Relaxed structures: SrC2N2Se2

A uniaxial stress strained SrC2N2Se2 along [001]. Positive strain is tensile. The atoms and the rest of the lattice relaxed, so that the only stress is the imposed one.

SrC2N2Se2 (C2/c), -1.2% uniaxial strain along [001], relaxed in PBEsol (VASP):
{"group": "C2/c", "cell": {"a": 10.415, "b": 6.703, "c": 8.017, "beta": 90.37}, "sites": [["C", "8f", 0.116, 0.3547, 0.3988], ["N", "8f", 0.0567, 0.2145, 0.4462], ["Se", "8f", 0.2064, 0.4373, 0.8272], ["Sr", "4e", 0, 0.0919, 0.75]]}

SrC2N2Se2 (C2/c), -2.4% uniaxial strain along [001], relaxed in PBEsol (VASP):
{"group": "C2/c", "cell": {"a": 10.422, "b": 6.734, "c": 7.92, "beta": 90.54}, "sites": [["C", "8f", 0.1164, 0.355, 0.3984], ["N", "8f", 0.0571, 0.2148, 0.4447], ["Se", "8f", 0.2068, 0.4373, 0.8284], ["Sr", "4e", 0, 0.0927, 0.75]]}

SrC2N2Se2 (C2/c), -3.6% uniaxial strain along [001], relaxed in PBEsol (VASP):
{"group": "C2/c", "cell": {"a": 10.432, "b": 6.765, "c": 7.822, "beta": 90.67}, "sites": [["C", "8f", 0.1169, 0.3555, 0.3982], ["N", "8f", 0.0578, 0.2151, 0.4433], ["Se", "8f", 0.2072, 0.4368, 0.8298], ["Sr", "4e", 0, 0.0933, 0.75]]}

SrC2N2Se2 (C2/c), -3.6% uniaxial strain along [001], other dimensions held, relaxed in PBEsol (VASP):
{"group": "C2/c", "cell": {"a": 10.405, "b": 6.675, "c": 7.822, "beta": 90.22}, "sites": [["C", "8f", 0.1167, 0.3585, 0.3987], ["N", "8f", 0.0561, 0.2177, 0.4443], ["Se", "8f", 0.2087, 0.4326, 0.8297], ["Sr", "4e", 0, 0.092, 0.75]]}
